Relaxed structures: MgNiAu6

One point defect at a time was put into MgNiAu6: Au-on-Ni antisite; Mg-on-Au antisite (site 1 of 2). The perfect cell has 32 atoms. Its lattice was held, and the atoms relaxed.

MgNiAu6 (P4/mmm), relaxed in r2SCAN:
{"group": "P4/mmm", "cell": {"a": 5.728, "c": 4.024}, "sites": [["Au", "2f", 0, 0.5, 0], ["Au", "4k", 0.254, 0.254, 0.5], ["Mg", "1a", 0, 0, 0], ["Ni", "1c", 0.5, 0.5, 0]]}

MgNiAu6 (P4/mmm), relaxed in PBEsol:
{"group": "P4/mmm", "cell": {"a": 5.684, "c": 3.988}, "sites": [["Au", "2f", 0, 0.5, 0], ["Au", "4k", 0.2542, 0.2542, 0.5], ["Mg", "1a", 0, 0, 0], ["Ni", "1c", 0.5, 0.5, 0]]}

A neutral Au-on-Ni antisite in MgNiAu6 (P4/mmm), 32-atom cell, relaxed in r2SCAN:
{"group": "I4/mmm", "cell": {"a": 8.101, "c": 16.095}, "sites": [["Au", "2a", 0, 0, 0], ["Au", "8f", 0.25, 0.25, 0.25], ["Au", "8h", 0.2443, 0.2443, 0.5], ["Au", "16n", 0, 0.2454, 0.3741], ["Au", "16n", 0, 0.2512, 0.1275], ["Mg", "4c", 0, 0.5, 0], ["Mg", "4d", 0, 0.5, 0.25], ["Ni", "2b", 0, 0, 0.5], ["Ni", "4e", 0, 0, 0.2493]]}

A neutral Au-on-Ni antisite in MgNiAu6 (P4/mmm), 32-atom cell, relaxed in PBEsol:
{"group": "I4/mmm", "cell": {"a": 8.038, "c": 15.954}, "sites": [["Au", "2a", 0, 0, 0], ["Au", "8f", 0.25, 0.25, 0.25], ["Au", "8h", 0.2448, 0.2448, 0.5], ["Au", "16n", 0, 0.2453, 0.3742], ["Au", "16n", 0, 0.2506, 0.1274], ["Mg", "4c", 0, 0.5, 0], ["Mg", "4d", 0, 0.5, 0.25], ["Ni", "2b", 0, 0, 0.5], ["Ni", "4e", 0, 0, 0.2494]]}

A neutral Mg-on-Au antisite (site 1 of 2) in MgNiAu6 (P4/mmm), 32-atom cell, relaxed in r2SCAN:
{"group": "Fmmm", "cell": {"a": 11.457, "b": 11.457, "c": 16.095}, "sites": [["Au", "4b", 0, 0, 0.5], ["Au", "8e", 0.25, 0.25, 0], ["Au", "8f", 0.25, 0.25, 0.25], ["Au", "8i", 0, 0, 0.2469], ["Au", "32p", 0.1223, 0.1274, 0.373], ["Au", "32p", 0.1227, 0.1257, 0.1208], ["Mg", "4a", 0, 0, 0], ["Mg", "8d", 0.25, 0, 0.25], ["Mg", "8g", 0.2406, 0, 0.5], ["Ni", "8c", 0, 0.25, 0.25], ["Ni", "8h", 0, 0.2464, 0.5]]}

A neutral Mg-on-Au antisite (site 1 of 2) in MgNiAu6 (P4/mmm), 32-atom cell, relaxed in PBEsol:
{"group": "Fmmm", "cell": {"a": 11.367, "b": 11.367, "c": 15.954}, "sites": [["Au", "4b", 0, 0, 0.5], ["Au", "8e", 0.25, 0.25, 0], ["Au", "8f", 0.25, 0.25, 0.25], ["Au", "8i", 0, 0, 0.2476], ["Au", "32p", 0.1224, 0.1274, 0.3734], ["Au", "32p", 0.1226, 0.1261, 0.1218], ["Mg", "4a", 0, 0, 0], ["Mg", "8d", 0.25, 0, 0.25], ["Mg", "8g", 0.2415, 0, 0.5], ["Ni", "8c", 0, 0.25, 0.25], ["Ni", "8h", 0, 0.2464, 0.5]]}
